Relaxed structures: In6Al2P3As5

In In6Al2P3As5, every P atom was replaced by N or Sb. Each began in the structure of In6Al2P3As5, and the atoms and the lattice relaxed within its symmetry.

In6Al2P3As5 (R3m), relaxed in PBEsol (VASP):
{"group": "R3m", "cell": {"a": 4.174, "c": 81.957}, "sites": [["Al", "3a", 0, 0, 0.3419], ["Al", "3a", 0, 0, 0.8453], ["As", "3a", 0, 0, 0.1258], ["As", "3a", 0, 0, 0.2497], ["As", "3a", 0, 0, 0.3718], ["As", "3a", 0, 0, 0.503], ["As", "3a", 0, 0, 0.7487], ["In", "3a", 0, 0, 0.0938], ["In", "3a", 0, 0, 0.2177], ["In", "3a", 0, 0, 0.4708], ["In", "3a", 0, 0, 0.5947], ["In", "3a", 0, 0, 0.7168], ["In", "3a", 0, 0, 0.9694], ["P", "3a", 0, 0, 0.0007], ["P", "3a", 0, 0, 0.6257], ["P", "3a", 0, 0, 0.8741]]}

In6Al2N3As5 (R3m), unstable to distortion according to a learned potential, relaxed in PBEsol (VASP):
{"group": "R3m", "cell": {"a": 3.904, "c": 78.53}, "sites": [["Al", "3a", 0, 0, 0.3335], ["Al", "3a", 0, 0, 0.8532], ["As", "3a", 0, 0, 0.127], ["As", "3a", 0, 0, 0.2511], ["As", "3a", 0, 0, 0.3648], ["As", "3a", 0, 0, 0.5083], ["As", "3a", 0, 0, 0.7458], ["In", "3a", 0, 0, 0.0941], ["In", "3a", 0, 0, 0.2178], ["In", "3a", 0, 0, 0.4753], ["In", "3a", 0, 0, 0.5996], ["In", "3a", 0, 0, 0.7128], ["In", "3a", 0, 0, 0.9674], ["N", "3a", 0, 0, 0.627], ["N", "3a", 0, 0, 0.877], ["N", "3a", 0, 0, 0.9952]]}

In6Al2Sb3As5 (R3m), relaxed in PBEsol (VASP):
{"group": "R3m", "cell": {"a": 4.353, "c": 85.423}, "sites": [["Al", "3a", 0, 0, 0.1598], ["Al", "3a", 0, 0, 0.6523], ["As", "3a", 0, 0, 0.2494], ["As", "3a", 0, 0, 0.5007], ["As", "3a", 0, 0, 0.6236], ["As", "3a", 0, 0, 0.7516], ["As", "3a", 0, 0, 0.8752], ["In", "3a", 0, 0, 0.0289], ["In", "3a", 0, 0, 0.2802], ["In", "3a", 0, 0, 0.4083], ["In", "3a", 0, 0, 0.5318], ["In", "3a", 0, 0, 0.7823], ["In", "3a", 0, 0, 0.9061], ["Sb", "3a", 0, 0, 0.1286], ["Sb", "3a", 0, 0, 0.3753], ["Sb", "3a", 0, 0, 0.9961]]}
